Relaxed structures: KSrCO3F

Films of KSrCO3F with (11-20) faces were cut to different thicknesses. Each has the bulk's composition, and bare surfaces. The in-plane lattice was held at the bulk's, and all atoms relaxed.

KSrCO3F (P-6m2), relaxed in r2SCAN+D3(BJ)-ATM:
{"group": "P-6m2", "cell": {"a": 5.23, "c": 4.692}, "sites": [["C", "1b", 0, 0, 0.5], ["F", "1c", "1/3", "2/3", 0], ["K", "1e", "2/3", "1/3", 0], ["O", "3k", 0.2847, 0.1423, 0.5], ["Sr", "1d", "1/3", "2/3", 0.5]]}

The (11-20) surface of KSrCO3F (P-6m2), 5.2 Å film, relaxed in r2SCAN:
14
Lattice="4.7097 0 0 0 9.087 0 0 0 17.8555" pbc="T T F"
O 2.355 3.964 6.633
F 0 1.151 7.53
Sr 2.355 1.708 7.654
C 2.355 4.622 7.709
K 0 7.45 7.715
O 2.355 5.913 7.756
O 2.355 3.967 8.866
O 2.355 8.511 8.99
C 2.355 0.079 10.147
O 2.355 1.37 10.1
K 0 2.906 10.14
Sr 2.355 6.252 10.202
F 0 5.694 10.325
O 2.355 8.508 11.222

The (11-20) surface of KSrCO3F (P-6m2), 5.2 Å film, relaxed in PBEsol:
14
Lattice="4.6853 0 0 0 9.0586 0 0 0 17.8555" pbc="T T F"
O 2.343 3.943 6.638
F 0 1.136 7.49
Sr 2.343 1.706 7.666
C 2.343 4.605 7.715
K 0 7.444 7.686
O 2.343 5.901 7.762
O 2.343 3.95 8.877
O 2.343 8.48 8.979
C 2.343 0.075 10.14
O 2.343 1.372 10.094
K 0 2.914 10.17
Sr 2.343 6.236 10.19
F 0 5.665 10.365
O 2.343 8.473 11.218

The (11-20) surface of KSrCO3F (P-6m2), 5.2 Å film, relaxed in r2SCAN+D3(BJ)-ATM:
14
Lattice="4.6914 0 0 0 9.0575 0 0 0 17.8555" pbc="T T F"
O 2.346 3.956 6.629
F 0 1.134 7.518
Sr 2.346 1.701 7.651
C 2.346 4.611 7.706
K 0 7.424 7.708
O 2.346 5.902 7.756
O 2.346 3.954 8.861
O 2.346 8.483 8.994
C 2.346 0.082 10.15
O 2.346 1.373 10.1
K 0 2.895 10.148
Sr 2.346 6.23 10.204
F 0 5.662 10.338
O 2.346 8.484 11.227

The (11-20) surface of KSrCO3F (P-6m2), 7.8 Å film, relaxed in r2SCAN:
21
Lattice="4.7097 0 0 0 9.087 0 0 0 20.4704" pbc="T T F"
O 2.355 3.913 6.538
F 0 1.111 7.604
C 2.355 4.597 7.597
O 2.355 5.883 7.646
Sr 2.355 1.703 7.7
K 0 7.388 7.759
O 2.355 3.95 8.766
O 2.355 8.494 9.116
C 2.355 0.044 10.235
O 2.355 1.342 10.235
K 0 3.219 10.235
F 0 6.128 10.235
Sr 2.355 6.061 10.235
O 2.355 8.494 11.355
O 2.355 3.95 11.704
K 0 7.388 12.712
Sr 2.355 1.703 12.77
O 2.355 5.883 12.824
F 0 1.111 12.867
C 2.355 4.597 12.873
O 2.355 3.913 13.932

The (11-20) surface of KSrCO3F (P-6m2), 7.8 Å film, relaxed in PBEsol:
21
Lattice="4.6853 0 0 0 9.0586 0 0 0 20.4704" pbc="T T F"
O 2.343 3.889 6.548
F 0 1.103 7.579
C 2.343 4.579 7.608
Sr 2.343 1.701 7.715
O 2.343 5.869 7.656
K 0 7.362 7.754
O 2.343 3.933 8.782
O 2.343 8.465 9.112
C 2.343 0.044 10.235
O 2.343 1.346 10.235
K 0 3.239 10.235
Sr 2.343 6.045 10.235
F 0 6.108 10.235
O 2.343 8.465 11.359
O 2.343 3.933 11.688
K 0 7.362 12.716
Sr 2.343 1.701 12.755
O 2.343 5.869 12.814
F 0 1.103 12.892
C 2.343 4.579 12.862
O 2.343 3.889 13.922

The (11-20) surface of KSrCO3F (P-6m2), 7.8 Å film, relaxed in r2SCAN+D3(BJ)-ATM:
21
Lattice="4.6914 0 0 0 9.0575 0 0 0 20.4704" pbc="T T F"
O 2.346 3.902 6.538
F 0 1.098 7.606
C 2.346 4.585 7.598
O 2.346 5.87 7.647
Sr 2.346 1.695 7.7
K 0 7.365 7.764
O 2.346 3.937 8.766
O 2.346 8.466 9.116
C 2.346 0.046 10.235
O 2.346 1.343 10.235
K 0 3.201 10.235
Sr 2.346 6.042 10.235
F 0 6.107 10.235
O 2.346 8.466 11.355
O 2.346 3.937 11.704
K 0 7.365 12.706
Sr 2.346 1.695 12.77
O 2.346 5.87 12.823
F 0 1.098 12.864
C 2.346 4.585 12.873
O 2.346 3.902 13.932

The (11-20) surface of KSrCO3F (P-6m2), 10.5 Å film, relaxed in r2SCAN:
28
Lattice="4.7097 0 0 0 9.087 0 0 0 23.0854" pbc="T T F"
O 2.355 3.926 6.566
F 0 1.088 7.55
C 2.355 4.591 7.637
Sr 2.355 1.701 7.662
O 2.355 5.877 7.7
K 0 7.386 7.754
O 2.355 3.93 8.797
O 2.355 8.473 9.037
C 2.355 0.027 10.154
O 2.355 1.32 10.167
K 0 3.103 10.348
Sr 2.355 6.05 10.253
F 0 6.152 10.341
O 2.355 8.47 11.272
O 2.355 3.927 11.813
F 0 1.608 12.745
K 0 7.647 12.737
Sr 2.355 1.507 12.832
C 2.355 4.57 12.932
O 2.355 5.863 12.919
O 2.355 3.93 14.048
O 2.355 8.474 14.289
K 0 2.843 15.331
C 2.355 0.047 15.448
O 2.355 1.333 15.385
Sr 2.355 6.245 15.423
F 0 5.631 15.535
O 2.355 8.47 16.52

The (11-20) surface of KSrCO3F (P-6m2), 10.5 Å film, relaxed in PBEsol:
28
Lattice="4.6853 0 0 0 9.0586 0 0 0 23.0854" pbc="T T F"
O 2.343 3.903 6.58
F 0 1.08 7.53
Sr 2.343 1.699 7.682
C 2.343 4.572 7.653
O 2.343 5.863 7.715
K 0 7.364 7.748
O 2.343 3.912 8.817
O 2.343 8.444 9.037
C 2.343 0.027 10.156
O 2.343 1.324 10.169
Sr 2.343 6.031 10.252
F 0 6.132 10.346
K 0 3.106 10.368
O 2.343 8.442 11.279
O 2.343 3.912 11.807
F 0 1.603 12.739
K 0 7.635 12.717
Sr 2.343 1.502 12.833
C 2.343 4.557 12.929
O 2.343 5.854 12.916
O 2.343 3.914 14.049
O 2.343 8.442 14.268
K 0 2.835 15.337
C 2.343 0.043 15.432
O 2.343 1.334 15.37
Sr 2.343 6.229 15.404
F 0 5.609 15.555
O 2.343 8.432 16.506

The (11-20) surface of KSrCO3F (P-6m2), 10.5 Å film, relaxed in r2SCAN+D3(BJ)-ATM:
28
Lattice="4.6914 0 0 0 9.0575 0 0 0 23.0854" pbc="T T F"
O 2.346 3.914 6.567
F 0 1.074 7.556
C 2.346 4.578 7.638
Sr 2.346 1.693 7.667
O 2.346 5.864 7.702
K 0 7.363 7.761
O 2.346 3.918 8.798
O 2.346 8.444 9.043
C 2.346 0.028 10.159
O 2.346 1.321 10.17
Sr 2.346 6.031 10.254
K 0 3.093 10.352
F 0 6.13 10.352
O 2.346 8.443 11.277
O 2.346 3.914 11.808
F 0 1.601 12.734
K 0 7.622 12.733
Sr 2.346 1.502 12.831
C 2.346 4.557 12.927
O 2.346 5.849 12.915
O 2.346 3.915 14.043
O 2.346 8.447 14.287
K 0 2.834 15.324
C 2.346 0.049 15.447
O 2.346 1.335 15.384
Sr 2.346 6.221 15.418
F 0 5.603 15.529
O 2.346 8.443 16.519

The (11-20) surface of KSrCO3F (P-6m2), 13.1 Å film, relaxed in r2SCAN:
35
Lattice="4.7097 0 0 0 9.087 0 0 0 25.7003" pbc="T T F"
O 2.355 3.911 6.546
F 0 1.081 7.569
C 2.355 4.586 7.611
Sr 2.355 1.697 7.681
O 2.355 5.873 7.664
K 0 7.378 7.743
O 2.355 3.936 8.776
O 2.355 8.472 9.067
C 2.355 0.023 10.187
O 2.355 1.316 10.2
Sr 2.355 6.06 10.222
K 0 3.124 10.337
F 0 6.107 10.323
O 2.355 8.466 11.305
O 2.355 3.908 11.735
Sr 2.355 1.51 12.85
F 0 1.665 12.85
C 2.355 4.555 12.85
O 2.355 5.844 12.85
K 0 7.515 12.85
O 2.355 3.908 13.965
O 2.355 8.466 14.395
K 0 3.124 15.364
F 0 6.107 15.378
C 2.355 0.023 15.513
O 2.355 1.316 15.501
Sr 2.355 6.06 15.479
O 2.355 8.472 16.633
O 2.355 3.936 16.924
Sr 2.355 1.697 18.02
O 2.355 5.873 18.037
K 0 7.378 17.957
F 0 1.081 18.132
C 2.355 4.586 18.089
O 2.355 3.911 19.154

The (11-20) surface of KSrCO3F (P-6m2), 13.1 Å film, relaxed in PBEsol:
35
Lattice="4.6853 0 0 0 9.0586 0 0 0 25.7003" pbc="T T F"
O 2.343 3.887 6.563
F 0 1.073 7.554
C 2.343 4.566 7.63
Sr 2.343 1.694 7.704
O 2.343 5.859 7.681
K 0 7.355 7.743
O 2.343 3.917 8.799
O 2.343 8.443 9.072
C 2.343 0.023 10.195
O 2.343 1.321 10.208
Sr 2.343 6.042 10.225
F 0 6.086 10.328
K 0 3.127 10.356
O 2.343 8.437 11.317
O 2.343 3.894 11.732
Sr 2.343 1.506 12.85
F 0 1.678 12.85
C 2.343 4.543 12.85
O 2.343 5.835 12.85
K 0 7.477 12.85
O 2.343 3.894 13.968
O 2.343 8.437 14.383
K 0 3.127 15.344
F 0 6.086 15.373
C 2.343 0.023 15.505
O 2.343 1.321 15.492
Sr 2.343 6.042 15.475
O 2.343 8.443 16.628
O 2.343 3.917 16.901
Sr 2.343 1.694 17.997
O 2.343 5.859 18.019
K 0 7.355 17.957
F 0 1.073 18.146
C 2.343 4.566 18.071
O 2.343 3.887 19.137

The (11-20) surface of KSrCO3F (P-6m2), 13.1 Å film, relaxed in r2SCAN+D3(BJ)-ATM:
35
Lattice="4.6914 0 0 0 9.0575 0 0 0 25.7003" pbc="T T F"
O 2.346 3.899 6.552
F 0 1.068 7.58
C 2.346 4.573 7.617
Sr 2.346 1.689 7.688
O 2.346 5.86 7.67
K 0 7.355 7.758
O 2.346 3.923 8.781
O 2.346 8.443 9.075
C 2.346 0.024 10.194
O 2.346 1.317 10.206
Sr 2.346 6.039 10.228
K 0 3.111 10.344
F 0 6.088 10.337
O 2.346 8.438 11.312
O 2.346 3.894 11.736
Sr 2.346 1.504 12.85
F 0 1.662 12.85
C 2.346 4.54 12.85
O 2.346 5.829 12.85
K 0 7.494 12.85
O 2.346 3.894 13.965
O 2.346 8.438 14.388
K 0 3.111 15.356
F 0 6.088 15.364
C 2.346 0.024 15.507
O 2.346 1.317 15.495
Sr 2.346 6.039 15.472
O 2.346 8.443 16.625
O 2.346 3.923 16.919
K 0 7.355 17.942
Sr 2.346 1.689 18.013
O 2.346 5.86 18.031
F 0 1.068 18.12
C 2.346 4.573 18.084
O 2.346 3.899 19.149
